Relaxed structures: MoRuP

Films of MoRuP with (10-10) faces were cut to different thicknesses. Each has the bulk's composition, and bare surfaces. Indices refer to the conventional cell of the ordered crystal (P-62m). The in-plane lattice was held at the bulk's, and all atoms relaxed.

MoRuP (P-62m), relaxed in PBE (VASP):
{"group": "P-62m", "cell": {"a": 6.062, "c": 3.878}, "sites": [["Mo", "3g", 0, 0.4067, 0.5], ["P", "1b", 0, 0, 0.5], ["P", "2c", "1/3", "2/3", 0], ["Ru", "3f", 0, 0.7387, 0]]}

The (10-10) surface of MoRuP (P-62m), 5.2 Å film, relaxed in PBE (VASP):
9
Lattice="6.0623 0 0 0 3.8783 0 0 0 17.2697" pbc="T T F"
P 6.06 0 6.759
Mo 4.466 1.939 6.769
Ru 2.234 0 7.313
Ru 4.609 0 8.635
Mo 0.333 1.939 8.635
P 2.881 1.939 8.635
Ru 2.234 0 9.957
P 6.06 0 10.511
Mo 4.466 1.939 10.501

The (10-10) surface of MoRuP (P-62m), 10.5 Å film, relaxed in PBE (VASP):
18
Lattice="6.0623 0 0 0 3.8783 0 0 0 22.5185" pbc="T T F"
Mo 4.619 1.939 6.76
P 0.016 0 6.869
Ru 2.257 0 7.25
P 2.99 1.939 8.545
Ru 4.583 0 8.71
Mo 0.468 1.939 8.661
Ru 2.169 0 9.947
P 6.006 0 10.448
Mo 4.173 1.939 10.767
Mo 1.142 1.939 11.752
P 2.975 0 12.071
Ru 5.2 0 12.572
Ru 1.552 0 13.809
Mo 3.499 1.939 13.857
P 6.021 1.939 13.974
Ru 5.288 0 15.269
P 3.047 0 15.649
Mo 1.588 1.939 15.758

The (10-10) surface of MoRuP (P-62m), 15.7 Å film, relaxed in PBE (VASP):
27
Lattice="6.0623 0 0 0 3.8783 0 0 0 27.7673" pbc="T T F"
Mo 4.653 1.939 6.754
P 0.039 0 6.855
Ru 2.274 0 7.258
P 3.013 1.939 8.531
Ru 4.613 0 8.709
Mo 0.482 1.939 8.667
Ru 2.222 0 9.947
P 6.056 0 10.434
Mo 4.183 1.939 10.754
Mo 1.19 1.939 11.742
P 2.959 0 12.129
Ru 5.198 0 12.504
Ru 1.525 0 13.884
Mo 3.561 1.939 13.884
P 6.025 1.939 13.884
Ru 5.198 0 15.263
P 2.959 0 15.639
Mo 1.19 1.939 16.025
Mo 4.183 1.939 17.014
P 6.056 0 17.333
Ru 2.222 0 17.82
Ru 4.613 0 19.058
Mo 0.482 1.939 19.101
P 3.013 1.939 19.236
Ru 2.274 0 20.51
P 0.039 0 20.912
Mo 4.653 1.939 21.013

The (10-10) surface of MoRuP (P-62m), 21.0 Å film, relaxed in PBE (VASP):
36
Lattice="6.0623 0 0 0 3.8783 0 0 0 33.0161" pbc="T T F"
Mo 4.662 1.939 6.754
P 0.052 0 6.853
Ru 2.287 0 7.255
P 3.022 1.939 8.529
Ru 4.628 0 8.705
Mo 0.495 1.939 8.664
Ru 2.233 0 9.943
P 0.005 0 10.434
Mo 4.197 1.939 10.748
Mo 1.206 1.939 11.737
P 2.973 0 12.123
Ru 5.212 0 12.51
Ru 1.542 0 13.883
Mo 3.566 1.939 13.888
P 6.031 1.939 13.874
Ru 5.234 0 15.265
P 2.993 0 15.628
Mo 1.192 1.939 16.015
Mo 4.223 1.939 17.001
P 6.024 0 17.388
Ru 2.203 0 17.751
Ru 4.573 0 19.134
Mo 0.535 1.939 19.128
P 2.999 1.939 19.142
Ru 2.18 0 20.506
P 6.004 0 20.893
Mo 4.237 1.939 21.279
Mo 1.166 1.939 22.268
P 3.036 0 22.582
Ru 5.264 0 23.073
Ru 1.597 0 24.311
Mo 3.526 1.939 24.352
P 6.053 1.939 24.487
Ru 5.318 0 25.761
P 3.083 0 26.164
Mo 1.631 1.939 26.262
